Crystal record: Hf4S4Te3Se (P1)

This crystal was built from SnSSe (C2/m; itself made from SnSe2 by substitution) by replacing Sn by Hf, then replacing 75% of the Se by Te in an ordered pattern.

r2SCAN+D3(BJ): meta-GGA DFT (VASP), gave the structure
PBE+D3(BJ): plane-wave DFT (VASP), relaxed for itself

Computing times, on virtual CPUs of a shared server
Method | k-points | One run
r2SCAN+D3(BJ) (VASP) | 6×6×5 | 4.5 min on 16 CPUs
PBE+D3(BJ) (VASP) | 6×6×5 | 3.1 min on 8 CPUs
One run is the wall time to compute the 12-atom cell from scratch, at fixed geometry with those k-points, plus any analysis of its bands, orbitals and charges, which differs between methods.

Spin-orbit coupling is left out of the properties listed below, though the crystal holds Te. The formation energy's elemental references include the S8 molecule.

Property | Method and value
Band gap (eV) | r2SCAN+D3(BJ) gives 0.26, PBE+D3(BJ) gives 0.00
Formation energy (eV/atom) | r2SCAN+D3(BJ) gives −1.506, PBE+D3(BJ) gives −1.314
Volume per atom (Å³) | r2SCAN+D3(BJ) gives 26.21, PBE+D3(BJ) gives 25.03

The r2SCAN+D3(BJ) gap is so narrow that the bands may be crossed or inverted.

Its r2SCAN+D3(BJ) energy of mixing from HfSSe and HfSTe in the C2/m structure is +5 meV/atom.

The crystal is triclinic (P1). Its primitive cell in POSCAR format:
Hf4S4Te3Se
1.0
-4.2435 1.8827 -5.5691
7.4204 1.8879 -0.0891
3.1742 -3.7717 -5.6602
S Te Se Hf
4 3 1 4
Direct
0.696 0.9799 0.8378
0.196 0.481 0.3381
0.31 0.0157 0.1622
0.8054 0.5158 0.6618
0.2638 0.0473 0.6552
0.7629 0.5447 0.1555
0.7397 0.9508 0.3452
0.2163 0.4732 0.8438
0.7581 0.2557 0.5067
0.2574 0.7515 0.0046
0.2445 0.7403 0.4972
0.7498 0.2441 0.9917